Relaxed structures: RhTe2

In RhTe2, every Rh atom was replaced by Ru or Ir. Each began in the structure of RhTe2, and the atoms and the lattice relaxed within its symmetry.

IrTe2 (Pa-3), relaxed in r2SCAN (VASP) (doubtful):
{"group": "Pa-3", "cell": {"a": 6.506}, "sites": [["Ir", "4a", 0, 0, 0], ["Te", "8c", 0.1332, 0.6332, 0.8668]]}

IrTe2 (Pa-3), relaxed in PBEsol (VASP):
{"group": "Pa-3", "cell": {"a": 6.455}, "sites": [["Ir", "4a", 0, 0, 0], ["Te", "8c", 0.1336, 0.6336, 0.8664]]}
